Relaxed structures: InGa2TeSe2

Sheets with different numbers of (001) layers were taken from layered InGa2TeSe2, stacked as in the bulk. Indices refer to the conventional cell of the ordered crystal (Cm). Each sheet stands free in vacuum, and its atoms and in-plane lattice relaxed.

InGa2TeSe2 (Cm), relaxed in rVV10:
{"group": "Cm", "cell": {"a": 21.011, "b": 4.036, "c": 8.638, "beta": 106.14}, "sites": [["Ga", "2a", 0.0182, 0, 0.1773], ["Ga", "2a", 0.1468, 0.5, 0.832], ["Ga", "2a", 0.3185, 0, 0.8545], ["Ga", "2a", 0.352, 0, 0.1559], ["In", "2a", 0.1848, 0.5, 0.1529], ["In", "2a", 0.4826, 0.5, 0.8592], ["Se", "2a", 0.087, 0.5, 0.3094], ["Se", "2a", 0.264, 0, 0.3055], ["Se", "2a", 0.3516, 0.5, 0.7149], ["Se", "2a", 0.4201, 0.5, 0.2946], ["Te", "2a", 0.018, 0.5, 0.6668], ["Te", "2a", 0.1903, 0, 0.6829]]}

InGa2TeSe2 (Cm), relaxed in r2SCAN+D3(BJ)-ATM:
{"group": "Cm", "cell": {"a": 20.529, "b": 3.944, "c": 8.752, "beta": 105.62}, "sites": [["Ga", "2a", 0.1485, 0.5, 0.8488], ["Ga", "2a", 0.1809, 0.5, 0.1393], ["Ga", "2a", 0.3534, 0, 0.1641], ["Ga", "2a", 0.4818, 0.5, 0.8273], ["In", "2a", 0.0159, 0, 0.1349], ["In", "2a", 0.3165, 0, 0.8542], ["Se", "2a", 0.0806, 0, 0.7158], ["Se", "2a", 0.1469, 0, 0.2727], ["Se", "2a", 0.2376, 0.5, 0.7063], ["Se", "2a", 0.4139, 0, 0.6995], ["Te", "2a", 0.3085, 0.5, 0.3065], ["Te", "2a", 0.4815, 0, 0.3247]]}

A sheet of InGa2TeSe2 (Cm), 1 layer, relaxed in r2SCAN+D3(BJ):
12
Lattice="10.4194 -0.0062 0 -0.7439 3.8725 0 0 0 18.3324" pbc="T T F"
Se 0.661 2.135 6.516
Se 4.578 0.879 6.61
Se 7.412 3.432 6.666
Ga 9.656 3.863 7.608
Ga 6.717 1.29 7.779
In 2.959 2.576 7.853
In 0.012 0.002 10.206
Ga 6.733 1.293 10.224
Ga 2.945 2.574 10.465
Se 7.354 3.42 11.344
Te 4.559 0.876 11.656
Te 0.745 2.151 11.836

A sheet of InGa2TeSe2 (Cm), 1 layer, relaxed in rVV10:
12
Lattice="10.6301 -0.0082 0 -0.7596 3.9545 0 0 0 18.3324" pbc="T T F"
Se 0.675 2.18 6.468
Se 4.669 0.897 6.558
Se 7.561 3.503 6.614
Ga 9.848 3.942 7.588
Ga 6.853 1.316 7.756
In 3.02 2.63 7.825
In 0.008 0.001 10.234
Ga 6.868 1.319 10.247
Ga 3.011 2.629 10.487
Se 7.501 3.491 11.397
Te 4.65 0.893 11.708
Te 0.763 2.197 11.881

A sheet of InGa2TeSe2 (Cm), 1 layer, relaxed in r2SCAN+D3(BJ)-ATM:
12
Lattice="10.4249 -0.0061 0 -0.7443 3.8744 0 0 0 18.3324" pbc="T T F"
Se 0.661 2.136 6.517
Se 4.581 0.88 6.611
Se 7.416 3.433 6.667
Ga 9.661 3.864 7.608
Ga 6.721 1.291 7.779
In 2.961 2.577 7.852
In 0.011 0.002 10.206
Ga 6.737 1.294 10.224
Ga 2.947 2.575 10.465
Se 7.358 3.422 11.343
Te 4.561 0.876 11.655
Te 0.746 2.152 11.835

A sheet of InGa2TeSe2 (Cm), 2 layers, relaxed in r2SCAN+D3(BJ):
24
Lattice="10.4272 -0.0053 0 -0.7442 3.8738 0 0 0 26.6302" pbc="T T F"
Se 0.657 2.135 6.47
Se 4.586 0.881 6.57
Se 7.407 3.431 6.622
Ga 9.653 3.863 7.555
Ga 6.723 1.291 7.745
In 2.959 2.577 7.802
Ga 6.741 1.295 10.195
In 9.673 3.867 10.15
Ga 2.944 2.574 10.412
Se 7.356 3.421 11.323
Te 4.554 0.875 11.605
Te 0.736 2.15 11.764
Se 6.896 1.325 14.932
Se 2.967 2.578 14.88
Se 0.028 0.005 15.019
Ga 2.275 0.437 15.959
Ga 9.02 1.733 16.129
In 5.283 3.023 16.182
In 2.307 0.443 18.553
Ga 9.037 1.736 18.573
Ga 5.258 3.018 18.796
Se 9.659 3.864 19.692
Te 6.861 1.318 19.999
Te 3.056 2.595 20.168

A sheet of InGa2TeSe2 (Cm), 2 layers, relaxed in rVV10:
24
Lattice="10.6564 -0.0074 0 -0.7612 3.9627 0 0 0 26.6302" pbc="T T F"
Se 0.673 2.184 6.459
Se 4.688 0.901 6.558
Se 7.568 3.508 6.608
Ga 9.862 3.949 7.567
Ga 6.873 1.32 7.761
In 3.027 2.636 7.806
In 9.878 3.952 10.211
Ga 6.89 1.324 10.26
Ga 3.016 2.634 10.466
Se 7.518 3.499 11.42
Te 4.654 0.894 11.693
Te 0.754 2.199 11.837
Se 7.05 1.354 14.835
Se 3.031 2.637 14.802
Se 0.025 0.005 14.932
Ga 2.32 0.446 15.91
Ga 9.216 1.77 16.07
In 5.404 3.093 16.111
In 2.348 0.451 18.553
Ga 9.233 1.774 18.563
Ga 5.382 3.088 18.776
Se 9.866 3.95 19.712
Te 7.008 1.346 20.013
Te 3.13 2.656 20.173

A sheet of InGa2TeSe2 (Cm), 2 layers, relaxed in r2SCAN+D3(BJ)-ATM:
24
Lattice="10.4359 -0.0055 0 -0.7448 3.8773 0 0 0 26.6302" pbc="T T F"
Se 0.655 2.136 6.449
Se 4.587 0.881 6.548
Se 7.412 3.434 6.6
Ga 9.659 3.866 7.534
Ga 6.726 1.292 7.721
In 2.959 2.579 7.779
In 9.68 3.87 10.13
Ga 6.743 1.295 10.17
Ga 2.944 2.576 10.39
Se 7.359 3.424 11.298
Te 4.556 0.875 11.582
Te 0.736 2.151 11.743
Se 2.971 2.581 14.901
Se 0.032 0.006 15.041
Se 6.904 1.326 14.957
Ga 2.28 0.438 15.981
Ga 9.03 1.735 16.15
In 5.288 3.026 16.204
In 2.31 0.444 18.577
Ga 9.047 1.738 18.595
Ga 5.264 3.021 18.819
Se 9.669 3.868 19.714
Te 6.869 1.319 20.02
Te 3.061 2.598 20.191
